Orthorhombic SrAu2AgGe from first principles

The starting structure is a calculated one from the Alexandria database (agm005002932).

Method
We optimised the atoms and lattice with plane-wave r2SCAN in our DFT code, keeping the symmetry. For comparison we relaxed it with the hybrid HSE06 (our DFT code).

Computing times, on virtual CPUs of a shared AMD EPYC server
Method | k-points | One run
r2SCAN (our DFT code) | 8×8×8 | 1.8 min on 1 CPU
r2SCAN+SOC (our DFT code) | 8×8×8 | 1.9 min on 2 CPUs
HSE06 (our DFT code) | 7×7×7 | 91 s on 6 CPUs
One run is the wall time to compute the 5-atom cell from scratch, at fixed geometry with those k-points, plus any analysis of its bands, orbitals and charges, which differs between methods.

The plasma energy is the unscreened one, from the bands' slopes on the Fermi surface, which was sampled on a fine grid of its own, and not on the k-mesh. It is not the plasmon's energy, which is shifted by transitions between bands. Among metals that have been measured, Drude fits to optical data mostly come within 10% of such values for simple and noble metals. They are up to about 40% lower for transition metals and their compounds, and lower still for strongly correlated ones. The mean over directions is a root mean square. Spin-orbit coupling can matter with Au: in tests on metals with 5d elements, it lowered the plasma energy by 5% typically and 17% at most. The product ρλ of resistivity and mean free path follows from the Fermi surface alone, which was sampled on a fine grid of its own, and not on the k-mesh. It assumes one mean free path λ for all electrons, and gives neither ρ nor λ by itself. The smaller it is, the less resistivity a thin film's or wire's surfaces add. As a guide to real films it is rough: among metals that have been measured, fits to resistivity against thickness match it for some, and are larger for most, at times tenfold. The mean over directions is a harmonic one. Spin-orbit coupling can matter with Au: in tests on W and Pt, it raised ρλ by 10 to 25%. HSE06 tends to make a metal's bands too wide and its moments too large, so a GGA is often nearer to measurement.

Structure
{"space_group": "Imm2 (No. 44)", "abc_angstrom": [4.545, 4.584, 10.672], "angles": [90, 90, 90], "sites": [["Ge", "2a", 0, 0, 0.6349], ["Sr", "2a", 0, 0, 0.0007], ["Ag", "2b", 0.5, 0, 0.2478], ["Au", "2a", 0, 0, 0.4014], ["Au", "2b", 0, 0.5, 0.2418]]}

Properties
Property | Method and value
Formation energy (eV/atom) | r2SCAN gives −0.458, HSE06 gives −0.408
Volume per atom (Å³) | r2SCAN gives 22.24, HSE06 gives 22.62
Drude plasma energy (mean over directions), in eV | r2SCAN gives 4.95
Resistivity times mean free path, ρλ (mean over directions), in 10⁻¹⁶ Ω m² | r2SCAN gives 15.4

It has no band gap in r2SCAN. It has none in HSE06 either.

Stability
At 0 K, PBEsol in the program VASP finds no imaginary vibration at the zone centre, though the machine-learned potential PET-MAD-S 1.6 finds a vibration that is very soft or unstable.